Crystal record: RbAgH2Br4 (I222)

The starting structure is a calculated one from the Alexandria database (agm004787434).

HSE06: hybrid DFT (our DFT code), gave the structure
r2SCAN: meta-GGA DFT (our DFT code), relaxed for itself
PET-MAD-S 1.6+D3(BJ): machine-learned potential, relaxed for itself
TPSS: meta-GGA DFT (VASP), at the HSE06 geometry

Computing times, on virtual CPUs of a shared AMD EPYC server
Method | k-points | One run
HSE06 (our DFT code) | 5×5×5 | 85 s on 2 CPUs
HSE06 (VASP) | 3×3×3 | not given
r2SCAN (our DFT code) | 5×5×5 | 59 s on 1 CPU
TPSS (VASP) | 5×5×5 | not given
HISS (our DFT code) | 3×3×3 | 62 s on 1 CPU
PET-MAD-S 1.6+D3(BJ) | n/a | under 1 s on 1 CPU
One run is the wall time to compute the 8-atom cell from scratch, at fixed geometry with those k-points, plus any analysis of its bands, orbitals and charges, which differs between methods. Semilocal runs correct the energies, forces and stresses of HSE06 (VASP) and HISS (our DFT code) for a coarse k-mesh, and a single run's time leaves them out.

The formation energy's elemental references include the Br2 molecule.

Property | Method and value
Band gap (eV) | HSE06 gives 4.25, r2SCAN gives 3.47, TPSS gives 3.23
Formation energy (eV/atom) | HSE06 gives −0.777, r2SCAN gives −0.841, PET-MAD-S 1.6+D3(BJ) gives −0.882
Volume per atom (Å³) | HSE06 gives 29.54, r2SCAN gives 28.02, PET-MAD-S 1.6+D3(BJ) gives 26.97
Bulk modulus (GPa) | PET-MAD-S 1.6+D3(BJ) gives 15
Harmonic-mean electron mass (m_e) | r2SCAN gives 0.385, TPSS gives 0.406
Shear modulus (GPa) | PET-MAD-S 1.6+D3(BJ) gives 7

In HSE06 the gap is indirect; the conduction edge is mainly Ag s and Br s. HLE16 in the program VASP disagrees on the harmonic-mean electron mass, giving 0.574 m_e.

At 0 K, PBEsol in our DFT code finds no imaginary vibration at the zone centre.

The crystal is orthorhombic, I222 (No. 23), with a = 6.301 Å, b = 8.325 Å, c = 9.011 Å. Its sites are H 4j (0, 1/2, 0.178); Br 8k (0.296, 0.134, 0.314); Rb 2a (0, 0, 0); Ag 2c (0, 0, 1/2). Rb has 8 Br at 3.57 to 3.70 Å; Ag has 4 Br at 2.75 Å.